Computed properties of PbAg2ZrTe4 (Cmm2)

PbAg2ZrTe4 was built from BaAg2ZrTe4 (Cmm2; itself made from DyAgTe2 by substitution) by replacing Ba by Pb.

How was it computed?
The geometry is from PBE (our DFT code, 420 eV cutoff) under symmetry constraints. Single-point runs followed with the hybrid HSE06 (our DFT code) and mBJ (VASP). Values from the machine-learned potential SevenNet-l3i5 follow a separate relaxation.

Computing times, on virtual CPUs of a shared Intel Xeon (Granite Rapids) server
Method | k-points | One run
PBE (our DFT code) | 4×4×5 | 83 s on 1 CPU
mBJ (VASP) | 4×4×5 | not given
HSE06 (our DFT code) | 2×2×3 | 1.7 min on 4 CPUs
SevenNet-l3i5 | n/a | under 1 s on 1 CPU
One run is the wall time to compute the 8-atom cell from scratch, at fixed geometry with those k-points, plus any analysis of its bands, orbitals and charges, which differs between methods.

An atom moved by 1.1 Å as the cell relaxed, so its bonds may not be those that it was built with. Spin-orbit coupling is left out of the properties listed below, though the crystal holds Pb and Te.

Where are the atoms?
data_PbAg2ZrTe4
_symmetry_space_group_name_H-M 'Cmm2'
_symmetry_Int_Tables_number 35
_cell_length_a 9.039
_cell_length_b 9.862
_cell_length_c 6.643
_cell_angle_alpha 90
_cell_angle_beta 90
_cell_angle_gamma 90
loop_
_atom_site_label
_atom_site_fract_x
_atom_site_fract_y
_atom_site_fract_z
Zr1 0 0 0.9815
Ag1 0.25 0.25 0.9882
Te1 0 0.2076 0.2563
Te2 0.2504 0 0.7366
Pb1 0 0.5 0.0564

What does the calculation predict?
Property | Method and value
Band gap (eV) | PBE gives 1.04, HSE06 gives 1.52, mBJ gives 1.26
Formation energy (eV/atom) | PBE gives −0.406, SevenNet-l3i5 gives −0.407
Volume per atom (Å³) | PBE gives 37.01, SevenNet-l3i5 gives 36.28
Bulk modulus (GPa) | SevenNet-l3i5 gives 12
Harmonic-mean electron mass (m_e) | PBE gives 1.607
Harmonic-mean hole mass (m_e) | PBE gives 0.39

In PBE the gap is indirect; the valence edge is mainly Te p; the conduction edge is mainly Zr d and Pb p.

What is known of its stability?
At 0 K, SevenNet-l3i5 finds a vibration that is very soft or unstable.